Relaxed structures: Mg2Cd3Zn3O8

A uniaxial stress strained Mg2Cd3Zn3O8 along [0001]. Positive strain is tensile. Indices refer to the conventional cell of the ordered crystal (P3m1). The atoms and the rest of the lattice relaxed, so that the only stress is the imposed one.

Mg2Cd3Zn3O8 (P3m1), -2.4% uniaxial strain along [0001], relaxed in PBEsol (VASP):
{"group": "P3m1", "cell": {"a": 3.387, "c": 21.513}, "sites": [["Cd", "1b", "1/3", "2/3", 0.4979], ["Cd", "1b", "1/3", "2/3", 0.7553], ["Cd", "1c", "2/3", "1/3", 0.1266], ["Mg", "1b", "1/3", "2/3", 0.9949], ["Mg", "1c", "2/3", "1/3", 0.3662], ["O", "1b", "1/3", "2/3", 0.0856], ["O", "1b", "1/3", "2/3", 0.3436], ["O", "1b", "1/3", "2/3", 0.6005], ["O", "1b", "1/3", "2/3", 0.8579], ["O", "1c", "2/3", "1/3", 0.2292], ["O", "1c", "2/3", "1/3", 0.4569], ["O", "1c", "2/3", "1/3", 0.7147], ["O", "1c", "2/3", "1/3", 0.9723], ["Zn", "1b", "1/3", "2/3", 0.253], ["Zn", "1c", "2/3", "1/3", 0.6242], ["Zn", "1c", "2/3", "1/3", 0.8817]]}

Mg2Cd3Zn3O8 (P3m1), -1.2% uniaxial strain along [0001], relaxed in PBEsol (VASP):
{"group": "P3m1", "cell": {"a": 3.371, "c": 21.777}, "sites": [["Cd", "1b", "1/3", "2/3", 0.4986], ["Cd", "1b", "1/3", "2/3", 0.7558], ["Cd", "1c", "2/3", "1/3", 0.1272], ["Mg", "1b", "1/3", "2/3", 0.9955], ["Mg", "1c", "2/3", "1/3", 0.3669], ["O", "1b", "1/3", "2/3", 0.0851], ["O", "1b", "1/3", "2/3", 0.3431], ["O", "1b", "1/3", "2/3", 0.5999], ["O", "1b", "1/3", "2/3", 0.8571], ["O", "1c", "2/3", "1/3", 0.2285], ["O", "1c", "2/3", "1/3", 0.4566], ["O", "1c", "2/3", "1/3", 0.7141], ["O", "1c", "2/3", "1/3", 0.9717], ["Zn", "1b", "1/3", "2/3", 0.2535], ["Zn", "1c", "2/3", "1/3", 0.6248], ["Zn", "1c", "2/3", "1/3", 0.8821]]}

Mg2Cd3Zn3O8 (P3m1), +1.2% uniaxial strain along [0001], relaxed in PBEsol (VASP):
{"group": "P3m1", "cell": {"a": 3.339, "c": 22.307}, "sites": [["Cd", "1b", "1/3", "2/3", 0.4998], ["Cd", "1b", "1/3", "2/3", 0.7566], ["Cd", "1c", "2/3", "1/3", 0.1282], ["Mg", "1b", "1/3", "2/3", 0.9965], ["Mg", "1c", "2/3", "1/3", 0.3681], ["O", "1b", "1/3", "2/3", 0.0843], ["O", "1b", "1/3", "2/3", 0.3423], ["O", "1b", "1/3", "2/3", 0.5989], ["O", "1b", "1/3", "2/3", 0.8557], ["O", "1c", "2/3", "1/3", 0.2273], ["O", "1c", "2/3", "1/3", 0.456], ["O", "1c", "2/3", "1/3", 0.7132], ["O", "1c", "2/3", "1/3", 0.9707], ["Zn", "1b", "1/3", "2/3", 0.2545], ["Zn", "1c", "2/3", "1/3", 0.6257], ["Zn", "1c", "2/3", "1/3", 0.8828]]}

Mg2Cd3Zn3O8 (P3m1), +2.4% uniaxial strain along [0001], relaxed in PBEsol (VASP):
{"group": "P3m1", "cell": {"a": 3.324, "c": 22.571}, "sites": [["Cd", "1b", "1/3", "2/3", 0.5004], ["Cd", "1b", "1/3", "2/3", 0.757], ["Cd", "1c", "2/3", "1/3", 0.1287], ["Mg", "1b", "1/3", "2/3", 0.9969], ["Mg", "1c", "2/3", "1/3", 0.3686], ["O", "1b", "1/3", "2/3", 0.084], ["O", "1b", "1/3", "2/3", 0.3419], ["O", "1b", "1/3", "2/3", 0.5984], ["O", "1b", "1/3", "2/3", 0.8551], ["O", "1c", "2/3", "1/3", 0.2267], ["O", "1c", "2/3", "1/3", 0.4557], ["O", "1c", "2/3", "1/3", 0.7127], ["O", "1c", "2/3", "1/3", 0.9702], ["Zn", "1b", "1/3", "2/3", 0.2549], ["Zn", "1c", "2/3", "1/3", 0.6262], ["Zn", "1c", "2/3", "1/3", 0.8832]]}

Mg2Cd3Zn3O8 (P3m1), +2.4% uniaxial strain along [0001], other dimensions held, relaxed in PBEsol (VASP):
{"group": "P3m1", "cell": {"a": 3.354, "c": 22.571}, "sites": [["Cd", "1b", "1/3", "2/3", 0.5], ["Cd", "1b", "1/3", "2/3", 0.7565], ["Cd", "1c", "2/3", "1/3", 0.1282], ["Mg", "1b", "1/3", "2/3", 0.9968], ["Mg", "1c", "2/3", "1/3", 0.3685], ["O", "1b", "1/3", "2/3", 0.0844], ["O", "1b", "1/3", "2/3", 0.3421], ["O", "1b", "1/3", "2/3", 0.5986], ["O", "1b", "1/3", "2/3", 0.8552], ["O", "1c", "2/3", "1/3", 0.227], ["O", "1c", "2/3", "1/3", 0.4561], ["O", "1c", "2/3", "1/3", 0.7131], ["O", "1c", "2/3", "1/3", 0.9704], ["Zn", "1b", "1/3", "2/3", 0.2547], ["Zn", "1c", "2/3", "1/3", 0.6261], ["Zn", "1c", "2/3", "1/3", 0.883]]}
